Tetragonal LaAgF4 from first principles

The starting structure is a calculated one, made by putting other elements into a structure from the Materials Project or the Crystallography Open Database and relaxing it with the learned potential PET-OMat.

How was it computed?
The geometry is from HSE06 (VASP, 520 eV cutoff) under symmetry constraints. Values from r2SCAN (VASP) and the machine-learned potential PET-MAD-S 1.6 follow a separate relaxation.

Computing times, on virtual CPUs of a shared AMD EPYC server
Method | k-points | One run
HSE06 (VASP) | 4×4×3 | not given
r2SCAN (VASP) | 6×6×4 | not given
SCAN (GPAW) | 6×6×4 | 13 min on 2 CPUs
PBE0-1/3 (VASP) | 3×3×2 | not given
HSE06+BSE (VASP) | 6×6×4 | not given
PET-MAD-S 1.6 | n/a | under 1 s on 1 CPU
One run is the wall time to compute the 6-atom cell from scratch, at fixed geometry with those k-points, plus any analysis of its bands, orbitals and charges, which differs between methods. Semilocal runs correct the energies, forces and stresses of HSE06 (VASP) for a coarse k-mesh, and a single run's time leaves them out. The time of a method with +BSE in its name includes its semilocal bands and screening, but not the run whose gap it borrows.

Optical values are for the mean permittivity over polarisations, from direct transitions, broadened by 0.1 eV or more, and lack excitons, local fields and phonons. They have a k-mesh of their own (16×16×10), which can leave them a few per cent off. For HSE06 they come from its own bands, often on a coarser mesh. The onset of absorption is not the band gap. In tests on known crystals, it was typically 23% too low in PBEsol and 8% too low in r2SCAN, but 9% too high with the hybrid HSE06. In tests on transparent crystals, the index at 589 nm was typically 11% too high in PBEsol and 6% too high in r2SCAN, and 3 or 4% off with the hybrid HSE06. The HSE06 k-mesh is coarse, which can put its gap about 0.05 eV off.

Where are the atoms?
The crystal is tetragonal (P4/mmm). Its primitive cell in fractional coordinates:
a, b, c = 4.073, 4.073, 5.89 Å; α, β, γ = 90°, 90°, 90°
F 0 0.5 0.2749
F 0 0.5 0.7251
F 0.5 0 0.2749
F 0.5 0 0.7251
Ag 0 0 0
La 0.5 0.5 0.5

What is known of its stability?
At 0 K, PBEsol in the program VASP finds no imaginary vibration at the zone centre.

What does the calculation predict?
Property | Method and value
Band gap (eV) | HSE06 gives 4.87, r2SCAN gives 3.19
Formation energy (eV/atom) | HSE06 gives −3.273, r2SCAN gives −3.365, PET-MAD-S 1.6 gives −3.347
Volume per atom (Å³) | HSE06 gives 16.29, r2SCAN gives 15.87, PET-MAD-S 1.6 gives 15.82
Onset of strong absorption (10 per μm), in eV | HSE06 gives 7.68, r2SCAN gives 6.43
Reflectance at 589 nm (%) | HSE06 gives 4.3, r2SCAN gives 5.7
Refractive index at 589 nm | HSE06 gives 1.52, r2SCAN gives 1.63

In HSE06 the gap is direct; the valence edge is mainly Ag d; the conduction edge is mainly Ag s. PBE0-1/3 typically makes a semiconductor's gap 1.1 eV too wide. The hybrid PBE0-1/3 in the program VASP disagrees on the band gap, giving 6.56 eV. Excitons were added by the Bethe-Salpeter equation (HSE06+BSE, in VASP), on r2SCAN bands moved rigidly to the gap of HSE06. The equation's k-mesh and limited bands can put its refractive index 5% off, or 10% near the absorption edge. HSE06's gap is often 1 to 3 eV too narrow in a wide-gap crystal, and about 1 eV in a thin film, which puts the excitons too low by as much, and an index up to 15% too high. In HSE06+BSE, the mean refractive index at 589 nm is 1.60.